Crystal record: MnLi2Sn (Fm-3m)

This crystal was built from MgNi2Sn (Fm-3m) by replacing Ni by Li, then replacing Mg by Mn.

How was it computed?
The geometry is from PBE (GPAW, 550 eV cutoff) under symmetry constraints. Single-point runs followed with LAK (VASP) and the hybrid HSE06 (VASP). Values from the machine-learned potential PET-OMat-S follow a separate relaxation.

Computing times, on virtual CPUs of a shared server
Method | k-points | One run
PBE (GPAW) | 10×10×10 | 79 s on 2 CPUs
LAK (VASP) | 10×10×10 | not given
HSE06 (VASP) | 6×6×6 | not given
PET-OMat-S | n/a | under 1 s on 1 CPU
One run is the wall time to compute the 4-atom cell from scratch, at fixed geometry with those k-points, plus any analysis of its bands, orbitals and charges, which differs between methods.

The density of states is a broadened average over interpolated bands, and can be 20% or more from the value at the Fermi level itself. The formation energy's elemental references include antiferromagnetic fcc Mn. The Fermi velocity is from interpolated bands, which at times puts it 10 to 20% too low. Bulk MnLi2Sn was computed with parallel spins. At its relaxed geometry under PBE, the lower of two antiparallel starts ends within 15 meV per magnetic atom, so the true order is left open.

Where are the atoms?
Cubic, Fm-3m (No. 225), with a = 6.434 Å
Mn 4b (0, 0, 1/2)
Li 8c (1/4, 1/4, 1/4)
Sn 4a (0, 0, 0)

What is known of its stability?
At 0 K, PBE finds no imaginary vibration at the zone centre.

What does the calculation predict?
Property | Method and value
Formation energy (eV/atom) | PBE gives −0.037, PET-OMat-S gives −0.081
Spin moment per atom (μB) | PBE gives 1.08, LAK gives 1.18, HSE06 gives 1.23
Volume per atom (Å³) | PBE gives 16.65, PET-OMat-S gives 16.73
Bulk modulus (GPa) | PET-OMat-S gives 40
Density of states at E_F (states/eV per atom) | PBE gives 0.51, LAK gives 0.32
Shear modulus (GPa) | PET-OMat-S gives 19
Highest phonon at Γ (cm⁻¹) | PBE gives 367, PET-OMat-S gives 359
Mean Fermi velocity (10⁵ m/s) | PBE gives 5.1, LAK gives 6.7

It has no band gap in PBE, and the states at the Fermi level are mainly Mn d. LDA in the program VASP disagrees on the volume per atom, giving 14.81 Å³.